MgSn3O4 (Pmm2)

The starting structure is that of SnO (P4/nmm), with 1/4 of the Sn replaced by Mg in one ordered arrangement.

We optimised the atoms and lattice with plane-wave PBE+D3(BJ) in GPAW, keeping the symmetry. We then ran the hybrid HSE06 (VASP) and r2SCAN+rVV10 (VASP) on the result. For comparison we relaxed it with the machine-learned potential MACE-MPA-0+D3(BJ).

Computing times, on virtual CPUs of a shared server
Method | k-points | One run
PBE+D3(BJ) (GPAW) | 7×4×6 | 1.9 min on 6 CPUs
r2SCAN+rVV10 (VASP) | 7×4×6 | not given
HSE06 (VASP) | 4×2×3 | not given
MACE-MPA-0+D3(BJ) | n/a | under 1 s on 1 CPU
One run is the wall time to compute the 8-atom cell from scratch, at fixed geometry with those k-points, plus any analysis of its bands, orbitals and charges, which differs between methods.

data_MgSn3O4
_symmetry_space_group_name_H-M 'Pmm2'
_symmetry_Int_Tables_number 25
_cell_length_a 3.798
_cell_length_b 7.704
_cell_length_c 4.696
_cell_angle_alpha 90
_cell_angle_beta 90
_cell_angle_gamma 90
loop_
_atom_site_label
_atom_site_fract_x
_atom_site_fract_y
_atom_site_fract_z
O1 0.5 0 0.0083
O2 0 0.2535 0.0182
O3 0.5 0.5 0.011
Mg1 0 0 0.1337
Sn1 0.5 0.252 0.7743
Sn2 0 0.5 0.262

Mg has 4 O at 1.99 to 2.03 Å; Sn has 4 O at 2.21 to 2.23 Å.

Property | Method and value
Band gap (eV) | PBE+D3(BJ) gives 0.42, HSE06 gives 0.91, r2SCAN+rVV10 gives 0.55
Formation energy (eV/atom) | PBE+D3(BJ) gives −1.564, MACE-MPA-0+D3(BJ) gives −1.713
Volume per atom (Å³) | PBE+D3(BJ) gives 17.17, MACE-MPA-0+D3(BJ) gives 17.73
Bulk modulus (GPa) | MACE-MPA-0+D3(BJ) gives 47
Harmonic-mean electron mass (m_e) | PBE+D3(BJ) gives 0.408, r2SCAN+rVV10 gives 0.398
Harmonic-mean hole mass (m_e) | PBE+D3(BJ) gives 0.65, r2SCAN+rVV10 gives 0.61

In PBE+D3(BJ) the gap is indirect; the valence edge is mainly Sn s and O p.

At 0 K, local-orbital LDA in the program SIESTA finds no imaginary vibration at the zone centre.